Relaxed structures: Sr2ZrO4

Hydrostatic pressure was applied to Sr2ZrO4. The atoms and the lattice relaxed at each pressure.

Sr2ZrO4 (I4/mmm), at 4 GPa, relaxed in PBEsol (Quantum ESPRESSO):
{"group": "I4/mmm", "cell": {"a": 4.065, "c": 12.527}, "sites": [["O", "4c", 0, 0.5, 0], ["O", "4e", 0, 0, 0.1667], ["Sr", "4e", 0, 0, 0.3534], ["Zr", "2a", 0, 0, 0]]}

Sr2ZrO4 (I4/mmm), at 8 GPa, relaxed in PBEsol (Quantum ESPRESSO):
{"group": "I4/mmm", "cell": {"a": 4.03, "c": 12.419}, "sites": [["O", "4c", 0, 0.5, 0], ["O", "4e", 0, 0, 0.1674], ["Sr", "4e", 0, 0, 0.3537], ["Zr", "2a", 0, 0, 0]]}

Sr2ZrO4 (I4/mmm), at 12 GPa, relaxed in PBEsol (Quantum ESPRESSO):
{"group": "I4/mmm", "cell": {"a": 3.999, "c": 12.321}, "sites": [["O", "4c", 0, 0.5, 0], ["O", "4e", 0, 0, 0.168], ["Sr", "4e", 0, 0, 0.3539], ["Zr", "2a", 0, 0, 0]]}
